Computed properties of ScTi3Co6Ni2 (R3m)

This crystal was built from ScZr3Co8 (R3m) by replacing Zr by Ti, then replacing 25% of the Co by Ni in an ordered pattern.

The geometry is from r2SCAN (500 eV cutoff) under symmetry constraints. Values from PBEsol and the machine-learned potential SevenNet-l3i5 follow a separate relaxation.

Computing times, on virtual CPUs of a shared AMD EPYC server
Method | k-points | One run
r2SCAN | 8×8×8 | 2.5 min on 4 CPUs
PBEsol | 8×8×8 | 2.3 min on 2 CPUs
r2SCAN (second run) | 8×8×8 | 1.8 min on 2 CPUs
SevenNet-l3i5 | n/a | under 1 s on 1 CPU
One run is the wall time to compute the 12-atom cell from scratch, at fixed geometry with those k-points, plus any analysis of its bands, orbitals and charges, which differs between methods.

r2SCAN tends to overstate a metal's moments. The density of states is a broadened average over interpolated bands, and can be 20% or more from the value at the Fermi level itself. Bulk ScTi3Co6Ni2 was computed with parallel spins. At its relaxed geometry under PBEsol, the lower of two antiparallel starts ends within 15 meV per magnetic atom, so the true order is left open. That test may not hold for r2SCAN, which finds much larger moments.

data_ScTi3Co6Ni2
_symmetry_space_group_name_H-M 'R3m'
_symmetry_Int_Tables_number 160
_cell_length_a 4.688
_cell_length_b 4.688
_cell_length_c 24.144
_cell_angle_alpha 90
_cell_angle_beta 90
_cell_angle_gamma 120
loop_
_atom_site_label
_atom_site_fract_x
_atom_site_fract_y
_atom_site_fract_z
Sc1 0 0 0.998
Ni1 0 0 0.6864
Ni2 0 0 0.1861
Co1 0.1673 0.3346 0.2681
Co2 0.3342 0.1671 0.1041
Ti1 0 0 0.8752
Ti2 0 0 0.4974
Ti3 0 0 0.3798

Property | Method and value
Formation energy (eV/atom) | PBEsol gives −0.352, SevenNet-l3i5 gives −0.372
Spin moment per atom (μB) | PBEsol gives 0.24
Volume per atom (Å³) | PBEsol gives 12.13, SevenNet-l3i5 gives 12.59
Bulk modulus (GPa) | SevenNet-l3i5 gives 158
Density of states within 0.4 eV of E_F (states/eV per atom) | PBEsol gives 1.28

The hybrid HSE06 in a DFT program has no result, as its electronic state failed the program's own checks.

At 0 K, SevenNet-l3i5 finds no imaginary vibration in a supercell of 48 atoms.